Relaxed structures: Fe2Ge

The outermost plane of Fe on both faces of a (10-10) film of Fe2Ge was replaced by Co, Ni or Pt. The film has 18 atoms in its cell. They relaxed, at the in-plane lattice that an earlier step gave it.

A (10-10) film of Fe2Ge, about 11 Å thick, spin-polarized, relaxed in PBEsol:
18
Lattice="6.5825 0 0 0 2.8714 0 0 0 23.0302" pbc="T T F"
Ge 0.065 1.436 6.544
Fe 4.589 0 6.698
Fe 2.441 1.436 7.025
Fe 0.735 0 8.556
Fe 5.149 1.436 8.595
Ge 3.225 0 8.724
Fe 2.326 1.436 10.339
Ge 6.569 1.436 10.516
Fe 4.523 0 10.827
Fe 1.232 0 12.203
Ge 3.277 1.436 12.514
Fe 5.617 1.436 12.691
Ge 6.516 0 14.306
Fe 1.858 1.436 14.435
Fe 4.026 0 14.474
Fe 5.733 1.436 16.005
Fe 1.297 0 16.333
Ge 3.356 1.436 16.487

A (10-10) film of Fe2Ge, about 11 Å thick, with Co for the outermost Fe, spin-polarized, relaxed in PBEsol:
18
Lattice="6.5825 0 0 0 2.8714 0 0 0 22.9459" pbc="T T F"
Ge 6.551 1.436 6.492
Co 4.586 0 6.723
Fe 2.351 1.436 6.948
Fe 0.734 0 8.518
Ge 3.233 0 8.642
Fe 5.181 1.436 8.616
Fe 2.368 1.436 10.273
Ge 0.044 1.436 10.512
Fe 4.574 0 10.754
Fe 1.283 0 12.191
Ge 3.335 1.436 12.434
Fe 5.659 1.436 12.673
Ge 6.524 0 14.304
Fe 1.89 1.436 14.329
Fe 4.025 0 14.428
Fe 5.642 1.436 15.998
Co 1.295 0 16.223
Ge 3.26 1.436 16.454

A (10-10) film of Fe2Ge, about 11 Å thick, with Ni for the outermost Fe, spin-polarized, relaxed in PBEsol:
18
Lattice="6.5825 0 0 0 2.8714 0 0 0 22.9459" pbc="T T F"
Ni 4.489 0 6.642
Ge 6.436 1.436 6.557
Fe 2.225 1.436 6.994
Fe 0.802 0 8.529
Ge 3.3 0 8.624
Fe 5.223 1.436 8.668
Fe 2.426 1.436 10.26
Ge 0.098 1.436 10.518
Fe 4.622 0 10.767
Fe 1.331 0 12.179
Ge 3.389 1.436 12.427
Fe 5.717 1.436 12.686
Ge 0.009 0 14.322
Fe 1.932 1.436 14.278
Fe 4.093 0 14.417
Fe 5.516 1.436 15.951
Ni 1.198 0 16.304
Ge 3.145 1.436 16.388

A (10-10) film of Fe2Ge, about 11 Å thick, with Pt for the outermost Fe, spin-polarized, relaxed in PBEsol:
18
Lattice="6.5825 0 0 0 2.8714 0 0 0 22.9459" pbc="T T F"
Pt 4.405 0 6.442
Ge 6.494 1.436 6.498
Fe 2.221 1.436 6.964
Fe 0.804 0 8.529
Ge 3.286 0 8.643
Fe 5.248 1.436 8.642
Fe 2.432 1.436 10.278
Ge 0.105 1.436 10.509
Fe 4.627 0 10.756
Fe 1.336 0 12.19
Ge 3.396 1.436 12.437
Fe 5.723 1.436 12.668
Ge 6.577 0 14.303
Fe 1.957 1.436 14.304
Fe 4.095 0 14.417
Fe 5.512 1.436 15.982
Ge 3.203 1.436 16.448
Pt 1.114 0 16.503
